Relaxed structures: Hg2Zn3S2Te3

In Hg2Zn3S2Te3, every Zn atom was replaced by Mg, Mn or Cd. Each began in the structure of Hg2Zn3S2Te3, and the atoms and the lattice relaxed within its symmetry.

Hg2Mg3S2Te3 (R3m), relaxed in PBEsol:
{"group": "R3m", "cell": {"a": 4.369, "c": 53.585}, "sites": [["Hg", "3a", 0, 0, 0.5058], ["Hg", "3a", 0, 0, 0.6933], ["Mg", "3a", 0, 0, 0.1005], ["Mg", "3a", 0, 0, 0.3027], ["Mg", "3a", 0, 0, 0.8975], ["S", "3a", 0, 0, 0.6461], ["S", "3a", 0, 0, 0.852], ["Te", "3a", 0, 0, 0.0483], ["Te", "3a", 0, 0, 0.2508], ["Te", "3a", 0, 0, 0.4531]]}

Hg2Mn3S2Te3 (R3m), spin-polarized, not the ground state, relaxed in PBEsol:
{"group": "R3m", "cell": {"a": 4.276, "c": 52.732}, "sites": [["Hg", "3a", 0, 0, 0.5055], ["Hg", "3a", 0, 0, 0.6926], ["Mn", "3a", 0, 0, 0.1], ["Mn", "3a", 0, 0, 0.3029], ["Mn", "3a", 0, 0, 0.8975], ["S", "3a", 0, 0, 0.6448], ["S", "3a", 0, 0, 0.8535], ["Te", "3a", 0, 0, 0.0501], ["Te", "3a", 0, 0, 0.2511], ["Te", "3a", 0, 0, 0.4519]]}

Hg2Cd3S2Te3 (R3m), relaxed in r2SCAN:
{"group": "R3m", "cell": {"a": 4.456, "c": 54.629}, "sites": [["Cd", "3a", 0, 0, 0.0999], ["Cd", "3a", 0, 0, 0.3025], ["Cd", "3a", 0, 0, 0.8974], ["Hg", "3a", 0, 0, 0.505], ["Hg", "3a", 0, 0, 0.6946], ["S", "3a", 0, 0, 0.6478], ["S", "3a", 0, 0, 0.851], ["Te", "3a", 0, 0, 0.0482], ["Te", "3a", 0, 0, 0.2506], ["Te", "3a", 0, 0, 0.4529]]}

Hg2Cd3S2Te3 (R3m), relaxed in PBEsol:
{"group": "R3m", "cell": {"a": 4.41, "c": 54.164}, "sites": [["Cd", "3a", 0, 0, 0.0999], ["Cd", "3a", 0, 0, 0.3024], ["Cd", "3a", 0, 0, 0.8973], ["Hg", "3a", 0, 0, 0.5051], ["Hg", "3a", 0, 0, 0.6945], ["S", "3a", 0, 0, 0.6478], ["S", "3a", 0, 0, 0.851], ["Te", "3a", 0, 0, 0.0483], ["Te", "3a", 0, 0, 0.2506], ["Te", "3a", 0, 0, 0.453]]}

Hg2Mn3S2Te3 (R3m), held on the lattice of Hg2Zn3S2Te3, spin-polarized, relaxed in r2SCAN:
{"group": "R3m", "cell": {"a": 4.259, "c": 52.462}, "sites": [["Hg", "3a", 0, 0, 0.5057], ["Hg", "3a", 0, 0, 0.6925], ["Mn", "3a", 0, 0, 0.1], ["Mn", "3a", 0, 0, 0.303], ["Mn", "3a", 0, 0, 0.8977], ["S", "3a", 0, 0, 0.6448], ["S", "3a", 0, 0, 0.853], ["Te", "3a", 0, 0, 0.0494], ["Te", "3a", 0, 0, 0.2512], ["Te", "3a", 0, 0, 0.4526]]}

Hg2Mn3S2Te3 (R3m), held on the lattice of Hg2Zn3S2Te3, spin-polarized, relaxed in PBEsol:
{"group": "R3m", "cell": {"a": 4.224, "c": 52.038}, "sites": [["Hg", "3a", 0, 0, 0.5054], ["Hg", "3a", 0, 0, 0.6921], ["Mn", "3a", 0, 0, 0.1], ["Mn", "3a", 0, 0, 0.3034], ["Mn", "3a", 0, 0, 0.8978], ["S", "3a", 0, 0, 0.6442], ["S", "3a", 0, 0, 0.8536], ["Te", "3a", 0, 0, 0.0503], ["Te", "3a", 0, 0, 0.2514], ["Te", "3a", 0, 0, 0.4519]]}
